Trigonal TlBGaAl2As5 from first principles

This crystal was built from In2GaAl2P5 (R3m; itself made from AlP by substitution) by replacing 50% of the In by B in an ordered pattern, then replacing P by As, then replacing In by Tl.

Structure relaxed by PBEsol in a DFT program. Relaxed separately: the machine-learned potential PET-OMat-S and r2SCAN.

Computing times, on virtual CPUs of a shared Intel Xeon (Granite Rapids) server
Method | k-points | One run
PBEsol | 9×9×9 | 6.5 min on 1 CPU
r2SCAN | 9×9×9 | 3.4 min on 2 CPUs
HSEsol | 5×5×5 | 3.5 min on 4 CPUs
PET-OMat-S | n/a | under 1 s on 1 CPU
One run is the wall time to compute the 10-atom cell from scratch, at fixed geometry with those k-points, plus any analysis of its bands, orbitals and charges, which differs between methods.

data_TlBGaAl2As5
_symmetry_space_group_name_H-M 'R3m'
_symmetry_Int_Tables_number 160
_cell_length_a 3.952
_cell_length_b 3.952
_cell_length_c 49.337
_cell_angle_alpha 90
_cell_angle_beta 90
_cell_angle_gamma 120
loop_
_atom_site_label
_atom_site_fract_x
_atom_site_fract_y
_atom_site_fract_z
Al1 0 0 0.0045
Al2 0 0 0.4048
As1 0 0 0.3552
As2 0 0 0.7557
As3 0 0 0.1434
As4 0 0 0.5435
As5 0 0 0.9552
Ga1 0 0 0.193
B1 0 0 0.7977
Tl1 0 0 0.597

Al has 4 As at 2.43 to 2.45 Å; Tl has 4 As at 2.59 to 2.64 Å; Ga has 4 As at 2.43 to 2.45 Å.

Property | PBEsol | PET-OMat-S | r2SCAN
Formation energy (eV/atom) | −0.030 | −0.056 | −0.165
Volume per atom (Å³) | 22.24 | 23.12 | 22.43
Bulk modulus (GPa) | n/a | 63 | n/a

It has no band gap in PBEsol.

At 0 K, PET-OMat-S finds no imaginary vibration at the zone centre.